ZrMoSe4 (Pmmn)

This crystal was built from ZrMoS4 (Pmmn; itself made from MoS2 by substitution) by replacing S by Se.

Structure relaxed by r2SCAN+rVV10 in our DFT code. Also run on that structure: the hybrid HSE06 (our DFT code) and PBEsol (GPAW). Relaxed separately: rVV10 (our DFT code).

Computing times, on virtual CPUs of a shared AMD EPYC server
Method | k-points | One run
r2SCAN+rVV10 (our DFT code) | 9×3×5 | 96 s on 2 CPUs
rVV10 (our DFT code) | 9×3×5 | 90 s on 1 CPU
PBEsol (GPAW) | 9×3×5 | not given
r2SCAN (our DFT code) | 9×3×5 | 84 s on 1 CPU
HSE06 (our DFT code) | 9×3×5 | 4.5 min on 8 CPUs
One run is the wall time to compute the 12-atom cell from scratch, at fixed geometry with those k-points, plus any analysis of its bands, orbitals and charges, which differs between methods.

HSE06 tends to make a metal's bands too wide and its moments too large, so a GGA is often nearer to measurement. The density of states is a broadened average over interpolated bands, and can be 20% or more from the value at the Fermi level itself.

Orthorhombic, Pmmn (No. 59, origin choice 1), with a = 3.478 Å, b = 12.864 Å, c = 6.095 Å
Se 4e (0, 0.1343, 0.098), 4e (0, 0.3751, 0.430)
Zr 2b (0, 1/2, 0.064)
Mo 2a (0, 0, 0.411)

Formation energy (eV/atom): r2SCAN+rVV10 gives −0.968, rVV10 gives −0.786
Volume per atom (Å³): r2SCAN+rVV10 gives 22.73, rVV10 gives 23.37
Bulk modulus (GPa): rVV10 gives 44
Density of states within 0.4 eV of E_F (states/eV per atom): r2SCAN+rVV10 gives 0.54, HSE06 gives 0.36, rVV10 gives 0.64, PBEsol gives 0.62
Shear modulus (GPa): rVV10 gives 18
Highest phonon at Γ (cm⁻¹): r2SCAN+rVV10 gives 292, rVV10 gives 272

It has no band gap in r2SCAN+rVV10, and the states at the Fermi level are mainly Mo d and Se p. It has none in HSE06 either.

At 0 K, r2SCAN+rVV10 finds no imaginary vibration at the zone centre.